Monoclinic Ca4SnGeTe6 from first principles

Ca4SnGeTe6 was built from Ca2SnTe3 (Immm) by replacing 50% of the Sn by Ge in an ordered pattern.

Structure relaxed by HSE06 in our DFT code. Relaxed separately: r2SCAN (our DFT code) and the machine-learned potential MACE-MPA-0.

Computing times, on virtual CPUs of a shared AMD EPYC server
Method | k-points | One run
HSE06 (our DFT code) | 2×2×2 | 76 s on 1 CPU
r2SCAN (our DFT code) | 4×4×4 | 2.5 min on 1 CPU
revTPSS (VASP) | 4×4×4 | not given
PBE0 (our DFT code) | 2×2×2 | 74 s on 1 CPU
MACE-MPA-0 | n/a | under 1 s on 1 CPU
One run is the wall time to compute the 12-atom cell from scratch, at fixed geometry with those k-points, plus any analysis of its bands, orbitals and charges, which differs between methods. Semilocal runs correct the energies, forces and stresses of HSE06 (our DFT code) and PBE0 (our DFT code) for a coarse k-mesh, and a single run's time leaves them out.

Spin-orbit coupling is left out of the properties listed below, though the crystal holds Te. The HSE06 k-mesh is coarse, which can put its gap about 0.05 eV off.

{"space_group": "C2/m (No. 12)", "abc_angstrom": [7.732, 13.463, 7.727], "angles": [90, 109.23, 90], "sites": [["Ca", "4h", 0, 0.1685, 0.5], ["Ca", "4g", 0, 0.3353, 0], ["Ge", "2a", 0, 0, 0], ["Sn", "2d", 0, 0.5, 0.5], ["Te", "4i", 0.2419, 0, 0.7546], ["Te", "8j", 0.2416, 0.1621, 0.2428]]}

Ca has 6 Te at 3.15 to 3.24 Å; Sn has 6 Te at 3.18 to 3.23 Å; Ge has 6 Te at 3.07 to 3.08 Å.

Property | HSE06 | r2SCAN | MACE-MPA-0
Band gap (eV) | 1.51 | 1.24 | n/a
Formation energy (eV/atom) | −1.245 | −1.288 | −1.153
Volume per atom (Å³) | 31.64 | 31.76 | 32.10
Bulk modulus (GPa) | 42 | 42 | 40
Harmonic-mean hole mass (m_e) | n/a | 0.31 | n/a
Shear modulus (GPa) | 26 | 26 | 25

In HSE06 the gap is indirect. PBE0 typically makes a semiconductor's gap 0.5 eV too wide. The hybrid PBE0 in our DFT code disagrees on the band gap, giving 2.15 eV. VdW-DF2 in the program VASP disagrees on the volume per atom, giving 34.67 Å³.

At 0 K, PBEsol in our DFT code finds it unstable, with imaginary vibration at the zone centre (down to 36i cm⁻¹).